Relaxed structures from a DFT study of B on O's site in HfO2 (Pca21)

They can include metastable forms and reference structures, such as a clean host or a free molecule. Learned potentials proposed many of the starting structures, and made any amorphous part.

A periodic cell (BHf32O63, charge +4, net moment 1 μB), relaxed in DD-RSH-CAM:
96
Lattice="10.4923 0 0 5.2462 -10.0601 0 5.2462 0 -10.1175" pbc="T T T"
Hf 15.957 -8.897 -10.076
Hf 15.956 -3.801 -10.085
Hf 8.063 -1.155 -10.075
Hf 13.263 -1.234 -10.098
Hf 13.52 -6.185 -9.963
Hf 18.5 -6.172 -10.038
Hf 10.599 -3.748 -10.023
O 11.315 -7.036 -8.95
O 11.925 -10.014 -8.826
O 14.593 -9.894 -8.814
O 19.802 -9.913 -8.814
O 17.223 -5.174 -8.774
O 9.362 -4.877 -8.799
O 14.633 -4.859 -8.783
O 11.939 -0.197 -8.83
O 16.506 -7.856 -8.326
O 8.656 -7.281 -8.325
O 13.912 -7.221 -8.258
O 11.249 -2.893 -8.291
O 6.023 -2.764 -8.333
O 8.635 -2.181 -8.324
O 13.872 -2.173 -8.337
Hf 13.106 -8.913 -7.504
Hf 18.183 -8.891 -7.538
Hf 15.653 -6.216 -7.467
Hf 7.714 -3.795 -7.517
Hf 13.049 -3.782 -7.501
Hf 5.088 -1.175 -7.507
Hf 10.377 -1.192 -7.543
Hf 10.195 -6.203 -7.402
O 11.696 -5.157 -6.417
O 9.1 -9.867 -6.288
O 14.358 -9.885 -6.293
O 9.04 -4.854 -6.265
O 14.332 -4.867 -6.285
O 6.5 -0.159 -6.31
O 11.716 -0.171 -6.288
O 6.446 -5.178 -6.196
O 12.25 -7.776 -5.995
O 7.11 -7.835 -5.799
O 14.963 -7.242 -5.76
O 7.129 -2.817 -5.766
O 12.391 -2.823 -5.759
O 4.505 -2.188 -5.798
O 9.758 -2.186 -5.789
O 9.692 -7.223 -5.719
Hf 13.235 -6.19 -5.091
Hf 10.653 -8.895 -5.018
Hf 15.919 -8.879 -5.014
Hf 5.401 -3.8 -4.985
Hf 10.668 -3.835 -5.043
Hf 8.036 -1.16 -5.034
Hf 13.276 -1.162 -5.013
Hf 7.986 -6.202 -4.945
O 9.265 -9.855 -3.764
O 14.521 -9.875 -3.772
O 11.89 -5.211 -3.807
O 9.276 -4.827 -3.764
O 14.484 -4.825 -3.804
O 6.645 -0.167 -3.788
O 11.906 -0.162 -3.763
O 6.632 -5.194 -3.599
O 5.975 -7.852 -3.27
O 11.235 -7.855 -3.278
O 13.836 -7.211 -3.288
O 11.215 -2.856 -3.255
O 8.602 -2.167 -3.269
O 8.591 -7.2 -3.203
O 5.984 -2.819 -3.223
O 3.355 -2.174 -3.245
Hf 4.99 -6.184 -2.636
Hf 10.341 -1.194 -2.554
Hf 7.712 -8.873 -2.528
Hf 12.926 -8.884 -2.52
Hf 10.334 -6.183 -2.516
Hf 7.777 -3.779 -2.515
Hf 12.943 -3.846 -2.509
Hf 5.064 -1.149 -2.51
O 14.324 -9.908 -1.251
O 3.842 -4.902 -1.256
O 1.222 -0.223 -1.25
O 9.055 -9.833 -1.219
O 11.698 -5.198 -1.226
O 9.07 -4.839 -1.224
O 6.469 -0.183 -1.248
O 6.33 -5.521 -0.754
O 9.763 -2.184 -0.751
O 12.469 -7.863 -0.725
O 6.998 -7.777 -0.748
O 4.669 -7.249 -0.736
O 9.797 -7.216 -0.701
O 7.121 -2.934 -0.731
O 1.939 -2.836 -0.715
O 4.527 -2.132 -0.712
B 5.953 -6.828 -0.243
Hf 5.329 -9.144 -0.039

A periodic cell (BHf32O63, charge +2, atomic moments summing to 0.7 μB), relaxed in r2SCAN:
96
Lattice="10.4923 0 0 5.2462 -10.0601 0 5.2462 0 -10.1175" pbc="T T T"
Hf 8.031 -1.151 -10.108
O 14.546 -4.973 -8.895
O 9.321 -4.834 -8.853
O 14.537 -9.839 -8.81
O 19.799 -9.846 -8.846
O 17.199 -5.199 -8.832
O 11.91 -0.204 -8.848
O 6.663 -0.127 -8.846
O 12.053 -5.525 -8.708
O 16.372 -7.865 -8.317
O 8.597 -7.227 -8.294
B 12.563 -6.843 -8.276
O 11.221 -2.964 -8.329
O 5.956 -2.852 -8.305
O 8.596 -2.155 -8.317
O 13.835 -2.191 -8.313
O 11.381 -7.737 -8.241
Hf 18.172 -8.901 -7.573
Hf 7.696 -3.813 -7.574
Hf 5.07 -1.169 -7.587
Hf 10.359 -1.221 -7.584
Hf 13.015 -9.012 -7.465
Hf 10.174 -6.142 -7.476
Hf 15.636 -6.146 -7.548
Hf 12.979 -3.846 -7.544
O 14.371 -9.95 -6.288
O 9.082 -9.866 -6.33
O 6.438 -5.208 -6.304
O 11.668 -5.202 -6.287
O 9.017 -4.863 -6.311
O 14.347 -4.831 -6.325
O 6.484 -0.207 -6.337
O 11.71 -0.195 -6.325
O 14.992 -7.258 -5.874
O 7.149 -7.88 -5.79
O 7.166 -2.864 -5.76
O 12.431 -2.85 -5.799
O 4.551 -2.155 -5.783
O 9.795 -2.219 -5.806
O 9.77 -7.209 -5.727
O 12.433 -7.99 -5.645
Hf 15.915 -8.9 -5.05
Hf 13.285 -6.235 -5.085
Hf 13.297 -1.169 -5.05
Hf 10.671 -8.901 -5.031
Hf 8.012 -6.218 -4.994
Hf 10.676 -3.851 -5.02
Hf 5.404 -3.833 -5.028
Hf 8.057 -1.208 -5.018
O 9.275 -9.862 -3.787
O 14.537 -9.883 -3.782
O 6.658 -5.203 -3.773
O 11.93 -5.232 -3.785
O 9.295 -4.852 -3.819
O 14.534 -4.861 -3.803
O 6.654 -0.212 -3.793
O 11.907 -0.194 -3.798
O 5.97 -7.874 -3.288
O 13.846 -7.213 -3.257
O 3.354 -2.18 -3.26
O 11.195 -7.911 -3.219
O 8.57 -7.167 -3.179
O 11.224 -2.862 -3.248
O 5.961 -2.846 -3.23
O 8.607 -2.179 -3.244
Hf 10.387 -6.183 -2.563
Hf 7.704 -8.896 -2.54
Hf 12.952 -8.886 -2.534
Hf 5.072 -6.211 -2.528
Hf 12.968 -3.86 -2.528
Hf 7.705 -3.831 -2.538
Hf 10.345 -1.179 -2.523
Hf 5.083 -1.149 -2.534
O 14.356 -9.857 -1.263
O 11.738 -5.231 -1.251
O 3.854 -4.836 -1.267
O 9.168 -4.76 -1.331
O 1.222 -0.191 -1.268
O 6.48 -0.202 -1.263
O 9.087 -9.868 -1.25
O 6.475 -5.197 -1.242
O 7.132 -7.89 -0.78
O 12.427 -7.897 -0.702
O 4.555 -7.203 -0.712
O 9.801 -7.208 -0.736
O 7.176 -2.865 -0.704
O 1.934 -2.848 -0.715
O 4.543 -2.158 -0.719
O 9.81 -2.151 -0.7
Hf 8.1 -6.197 -0.261
Hf 5.413 -8.915 -0.048
Hf 10.682 -8.896 -0.008
Hf 13.306 -6.205 0.001
Hf 10.69 -3.856 -0.003
Hf 5.385 -3.802 -0.043
Hf 8.063 -1.175 -0.004
